Relaxed structures: Ag2Cu2O3

Hydrostatic pressure was applied to Ag2Cu2O3. The atoms and the lattice relaxed at each pressure.

Ag2Cu2O3 (I41/amd), spin-polarized, relaxed in r2SCAN (VASP):
{"group": "I4_1/amd", "origin": 2, "cell": {"a": 5.885, "c": 10.717}, "sites": [["Ag", "8d", 0, 0, 0.5], ["Cu", "8c", 0, 0, 0], ["O", "4a", 0, 0.25, 0.875], ["O", "8e", 0, 0.25, 0.1139]]}

Ag2Cu2O3 (I41/amd), spin-polarized, relaxed in PBEsol (VASP) (doubtful):
{"group": "I4_1/amd", "origin": 2, "cell": {"a": 5.88, "c": 10.555}, "sites": [["Ag", "8d", 0, 0, 0.5], ["Cu", "8c", 0, 0, 0], ["O", "4a", 0, 0.25, 0.875], ["O", "8e", 0, 0.25, 0.1137]]}

Ag2Cu2O3 (I41/amd), at 3 GPa, spin-polarized, relaxed in r2SCAN (VASP):
{"group": "I4_1/amd", "origin": 2, "cell": {"a": 5.817, "c": 10.707}, "sites": [["Ag", "8d", 0, 0, 0.5], ["Cu", "8c", 0, 0, 0], ["O", "4a", 0, 0.25, 0.875], ["O", "8e", 0, 0.25, 0.1138]]}

Ag2Cu2O3 (I41/amd), at 3 GPa, spin-polarized, relaxed in PBEsol (VASP) (doubtful):
{"group": "I4_1/amd", "origin": 2, "cell": {"a": 5.807, "c": 10.566}, "sites": [["Ag", "8d", 0, 0, 0.5], ["Cu", "8c", 0, 0, 0], ["O", "4a", 0, 0.25, 0.875], ["O", "8e", 0, 0.25, 0.1135]]}

Ag2Cu2O3 (I41/amd), at 6 GPa, spin-polarized, relaxed in r2SCAN (VASP):
{"group": "I4_1/amd", "origin": 2, "cell": {"a": 5.756, "c": 10.701}, "sites": [["Ag", "8d", 0, 0, 0.5], ["Cu", "8c", 0, 0, 0], ["O", "4a", 0, 0.25, 0.875], ["O", "8e", 0, 0.25, 0.1136]]}

Ag2Cu2O3 (I41/amd), at 6 GPa, spin-polarized, relaxed in PBEsol (VASP) (doubtful):
{"group": "I4_1/amd", "origin": 2, "cell": {"a": 5.739, "c": 10.581}, "sites": [["Ag", "8d", 0, 0, 0.5], ["Cu", "8c", 0, 0, 0], ["O", "4a", 0, 0.25, 0.875], ["O", "8e", 0, 0.25, 0.1133]]}

Ag2Cu2O3 (I41/amd), at 9 GPa, spin-polarized, relaxed in r2SCAN (VASP):
{"group": "I4_1/amd", "origin": 2, "cell": {"a": 5.7, "c": 10.698}, "sites": [["Ag", "8d", 0, 0, 0.5], ["Cu", "8c", 0, 0, 0], ["O", "4a", 0, 0.25, 0.875], ["O", "8e", 0, 0.25, 0.1135]]}

Ag2Cu2O3 (I41/amd), at 9 GPa, spin-polarized, relaxed in PBEsol (VASP) (doubtful):
{"group": "I4_1/amd", "origin": 2, "cell": {"a": 5.676, "c": 10.599}, "sites": [["Ag", "8d", 0, 0, 0.5], ["Cu", "8c", 0, 0, 0], ["O", "4a", 0, 0.25, 0.875], ["O", "8e", 0, 0.25, 0.1132]]}
